Computed properties of PbSrInSbO6 (F-43m)

This crystal was derived from BaSrBiSbO6 (F-43m) by replacing Ba by Pb, then replacing Bi by In.

VASP relaxed the cell in HSE06, with PBE PAW potentials (O, Sr_sv, In_d, Sb_GW, Pb_d), a 520 eV cutoff, Gaussian smearing of 0.02 eV, 25% exact exchange screened at 0.2 1/Å, and energies, forces and stresses corrected to twice the k-points along each axis by r2SCAN's change. A copy was also relaxed with r2SCAN (VASP).

Computing times, on virtual CPUs of a shared Intel Xeon server
Method | k-points | One run
HSE06 (VASP) | 3×3×3 | not given
r2SCAN (VASP) | 5×5×5 | not given
MS2 (GPAW) | 5×5×5 | 2.6 min on 6 CPUs
HLE17 (VASP) | 5×5×5 | not given
CAM-B3LYP (VASP) | 3×3×3 | not given
One run is the wall time to compute the 10-atom cell from scratch, at fixed geometry with those k-points, plus any analysis of its bands, orbitals and charges, which differs between methods. Semilocal runs correct the energies, forces and stresses of HSE06 (VASP) for a coarse k-mesh, and a single run's time leaves them out.

A machine-learned potential finds that this structure, once disturbed, distorts and gains at least 49 meV per atom. Spin-orbit coupling is left out of the properties listed below, though the crystal holds Pb and Sb. The HSE06 k-mesh is coarse, which can put its gap about 0.05 eV off.

The crystal is cubic (F-43m). Its primitive cell in extended XYZ format, in Å:
10
Lattice="0 4.0816 4.0816 4.0816 0 4.0816 4.0816 4.0816 0" pbc="T T T"
O 0.076 2.041 2.041
O 2.041 2.041 4.006
O 4.006 2.041 2.041
O 2.041 2.041 0.076
O 2.041 0.076 2.041
O 2.041 4.006 2.041
Sr 4.082 4.082 4.082
Sb 2.041 2.041 2.041
Pb 0 0 0
In 6.122 6.122 6.122

At 0 K, PBEsol in the program VASP finds it unstable, with imaginary vibration at the zone centre (down to 181i cm⁻¹).

Property | HSE06 | r2SCAN
Band gap (eV) | 3.22 | 2.20
Formation energy (eV/atom) | −1.769 | −1.984
Volume per atom (Å³) | 13.60 | 13.64
Harmonic-mean electron mass (m_e) | 0.263 | 0.263

In HSE06 the gap is direct; the valence edge is mainly O p; the conduction edge is mainly In s and Sb s. CAM-B3LYP typically makes a semiconductor's gap 2.5 eV too wide. The hybrid CAM-B3LYP in the program VASP disagrees on the band gap, giving 6.30 eV. Local-orbital WC in the program PySCF disagrees on the band gap, giving 1.25 eV.